Relaxed structures: Pb5STe4

Biaxial strain was applied to Pb5STe4 in the (11-20) plane. Positive strain is tensile. Indices refer to the conventional cell of the ordered crystal (R-3m). On the cubic axes of the simpler crystal in which S and Te aren't told apart, (11-20) is of the type {110}. The atoms and the rest of the lattice relaxed, so that the only stress is the imposed one.

Pb5STe4 (R-3m), relaxed in r2SCAN (VASP):
{"group": "R-3m", "cell": {"a": 4.542, "c": 55.548}, "sites": [["Pb", "3a", 0, 0, 0], ["Pb", "6c", 0, 0, 0.1947], ["Pb", "6c", 0, 0, 0.4026], ["S", "3b", 0, 0, 0.5], ["Te", "6c", 0, 0, 0.1038], ["Te", "6c", 0, 0, 0.2988]]}

Pb5STe4 (R-3m), relaxed in PBEsol (VASP):
{"group": "R-3m", "cell": {"a": 4.478, "c": 54.776}, "sites": [["Pb", "3a", 0, 0, 0], ["Pb", "6c", 0, 0, 0.1945], ["Pb", "6c", 0, 0, 0.4027], ["S", "3b", 0, 0, 0.5], ["Te", "6c", 0, 0, 0.1039], ["Te", "6c", 0, 0, 0.2987]]}

Pb5STe4 (R-3m), relaxed in MS2 (VASP):
{"group": "R-3m", "cell": {"a": 4.482, "c": 54.81}, "sites": [["Pb", "3a", 0, 0, 0], ["Pb", "6c", 0, 0, 0.1947], ["Pb", "6c", 0, 0, 0.4025], ["S", "3b", 0, 0, 0.5], ["Te", "6c", 0, 0, 0.1038], ["Te", "6c", 0, 0, 0.2988]]}

Pb5STe4 (R-3m), +0.75% biaxial strain in the (11-20) plane, relaxed in r2SCAN (VASP):
{"group": "C2/m", "cell": {"a": 7.926, "b": 4.517, "c": 18.841, "beta": 98.06}, "sites": [["Pb", "2a", 0, 0, 0], ["Pb", "4i", 0.0963, 0.5, 0.7924], ["Pb", "4i", 0.1925, 0, 0.5843], ["S", "2d", 0, 0.5, 0.5], ["Te", "4i", 0.1046, 0, 0.3113], ["Te", "4i", 0.2015, 0.5, 0.1037]]}

Pb5STe4 (R-3m), +0.75% biaxial strain in the (11-20) plane, relaxed in PBEsol (VASP):
{"group": "C2/m", "cell": {"a": 7.815, "b": 4.454, "c": 18.58, "beta": 98.06}, "sites": [["Pb", "2a", 0, 0, 0], ["Pb", "4i", 0.0966, 0.5, 0.7921], ["Pb", "4i", 0.193, 0, 0.5837], ["S", "2d", 0, 0.5, 0.5], ["Te", "4i", 0.1045, 0, 0.3116], ["Te", "4i", 0.2015, 0.5, 0.1037]]}

Pb5STe4 (R-3m), +1.5% biaxial strain in the (11-20) plane, relaxed in r2SCAN (VASP):
{"group": "C2/m", "cell": {"a": 7.985, "b": 4.493, "c": 18.981, "beta": 98.06}, "sites": [["Pb", "2a", 0, 0, 0], ["Pb", "4i", 0.0948, 0.5, 0.7925], ["Pb", "4i", 0.1895, 0, 0.5846], ["S", "2d", 0, 0.5, 0.5], ["Te", "4i", 0.1055, 0, 0.3111], ["Te", "4i", 0.2018, 0.5, 0.1036]]}

Pb5STe4 (R-3m), +1.5% biaxial strain in the (11-20) plane, relaxed in PBEsol (VASP):
{"group": "C2/m", "cell": {"a": 7.873, "b": 4.43, "c": 18.718, "beta": 98.06}, "sites": [["Pb", "2a", 0, 0, 0], ["Pb", "4i", 0.0958, 0.5, 0.7922], ["Pb", "4i", 0.1913, 0, 0.5839], ["S", "2d", 0, 0.5, 0.5], ["Te", "4i", 0.1052, 0, 0.3115], ["Te", "4i", 0.2017, 0.5, 0.1037]]}

Pb5STe4 (R-3m), +2.25% biaxial strain in the (11-20) plane, relaxed in r2SCAN (VASP):
{"group": "C2/m", "cell": {"a": 8.044, "b": 4.469, "c": 19.121, "beta": 98.06}, "sites": [["Pb", "2a", 0, 0, 0], ["Pb", "4i", 0.0923, 0.5, 0.7927], ["Pb", "4i", 0.1852, 0, 0.5849], ["S", "2d", 0, 0.5, 0.5], ["Te", "4i", 0.1065, 0, 0.311], ["Te", "4i", 0.2022, 0.5, 0.1035]]}

Pb5STe4 (R-3m), +2.25% biaxial strain in the (11-20) plane, relaxed in PBEsol (VASP):
{"group": "C2/m", "cell": {"a": 7.931, "b": 4.407, "c": 18.857, "beta": 98.06}, "sites": [["Pb", "2a", 0, 0, 0], ["Pb", "4i", 0.0947, 0.5, 0.7924], ["Pb", "4i", 0.189, 0, 0.5842], ["S", "2d", 0, 0.5, 0.5], ["Te", "4i", 0.106, 0, 0.3113], ["Te", "4i", 0.202, 0.5, 0.1036]]}

Pb5STe4 (R-3m), +2.25% biaxial strain in the (11-20) plane, relaxed in MS2 (VASP):
{"group": "C2/m", "cell": {"a": 7.938, "b": 4.41, "c": 18.869, "beta": 98.06}, "sites": [["Pb", "2a", 0, 0, 0], ["Pb", "4i", 0.0946, 0.5, 0.7927], ["Pb", "4i", 0.1888, 0, 0.5848], ["S", "2d", 0, 0.5, 0.5], ["Te", "4i", 0.106, 0, 0.3108], ["Te", "4i", 0.202, 0.5, 0.1035]]}

Pb5STe4 (R-3m), +2.25% biaxial strain in the (11-20) plane, other dimensions held, relaxed in r2SCAN (VASP):
{"group": "C2/m", "cell": {"a": 8.044, "b": 4.542, "c": 19.121, "beta": 98.06}, "sites": [["Pb", "2a", 0, 0, 0], ["Pb", "4i", 0.0956, 0.5, 0.7925], ["Pb", "4i", 0.1904, 0, 0.5847], ["S", "2d", 0, 0.5, 0.5], ["Te", "4i", 0.1048, 0, 0.3111], ["Te", "4i", 0.2015, 0.5, 0.1036]]}

Pb5STe4 (R-3m), +2.25% biaxial strain in the (11-20) plane, other dimensions held, relaxed in PBEsol (VASP):
{"group": "C2/m", "cell": {"a": 7.931, "b": 4.478, "c": 18.857, "beta": 98.06}, "sites": [["Pb", "2a", 0, 0, 0], ["Pb", "4i", 0.096, 0.5, 0.7923], ["Pb", "4i", 0.1912, 0, 0.5841], ["S", "2d", 0, 0.5, 0.5], ["Te", "4i", 0.105, 0, 0.3113], ["Te", "4i", 0.2016, 0.5, 0.1036]]}
